CoNi5PdSb (I212121)

CoNi5PdSb was modelled from CoNi6Sb (P4/mmm) by replacing 16.7% of the Ni by Pd in an ordered pattern.

How was it computed?
Structure relaxed by r2SCAN in the program VASP. Relaxed separately: PBEsol (VASP) and the machine-learned potential PET-OMat-S.

Computing times, on virtual CPUs of a shared Intel Xeon server
Method | k-points | One run
r2SCAN (VASP) | 7×7×7 | not given
PBEsol (VASP) | 7×7×7 | not given
PET-OMat-S | n/a | under 1 s on 1 CPU
PBEsol+DMFT (w2dynamics) | 8×8×8 | 42 min on 16 CPUs
One run is the wall time to compute the 16-atom cell from scratch, at fixed geometry with those k-points, plus any analysis of its bands, orbitals and charges, which differs between methods. DMFT's k-points and times are for primitive cells, which can have fewer atoms, and one run covers its bands and all the iterations of its loop.

r2SCAN tends to overstate a metal's moments. The density of states is a broadened average over interpolated bands, and can be 20% or more from the value at the Fermi level itself. The spins were started parallel, and another order may lie lower.

Where are the atoms?
data_CoNi5PdSb
_symmetry_space_group_name_H-M 'I212121'
_symmetry_Int_Tables_number 24
_cell_length_a 5.194
_cell_length_b 5.226
_cell_length_c 14.499
_cell_angle_alpha 90
_cell_angle_beta 90
_cell_angle_gamma 90
loop_
_atom_site_label
_atom_site_fract_x
_atom_site_fract_y
_atom_site_fract_z
Co1 0.25 0.4791 0
Ni1 0.25 0.0184 0
Ni2 0.2446 0 0.25
Pd1 0 0.25 0.616
Ni3 0 0.25 0.1178
Ni4 0 0.25 0.88
Ni5 0 0.25 0.3897
Sb1 0.7596 0 0.25

What does the calculation predict?
Property | r2SCAN | PBEsol | PET-OMat-S
Formation energy (eV/atom) | −0.015 | −0.051 | −0.030
Spin moment per atom (μB) | 0.57 | 0.50 | n/a
Volume per atom (Å³) | 12.30 | 12.06 | 12.54
Bulk modulus (GPa) | n/a | n/a | 170
Density of states within 0.4 eV of E_F (states/eV per atom) | 1.02 | 1.17 | n/a

It has no band gap in r2SCAN, and the states at the Fermi level are mainly Ni d and Co d. Dynamical mean-field theory (PBEsol+DMFT in w2dynamics; U = 7.3 eV and J = 0.88 eV on Co d; U = 8.5 eV and J = 0.93 eV on Ni d; U = 5.1 eV and J = 0.7 eV on Pd d; a static U of 2 eV on Sb p) describes the paramagnet at 600 K. Such results depend on U and J, and some true Mott insulators stay metals. The paramagnet is a bad metal, in which d electrons of Co scatter too strongly to form quasiparticles, so it has no mass enhancement. It has unscreened d moments of up to 1.6 μB.

What is known of its stability?
At 0 K, PET-OMat-S finds no imaginary vibration in a supercell of 64 atoms. Its r2SCAN energy of mixing from CoNi6Sb and CoPd6Sb in the P4/mmm structure is +34 meV/atom.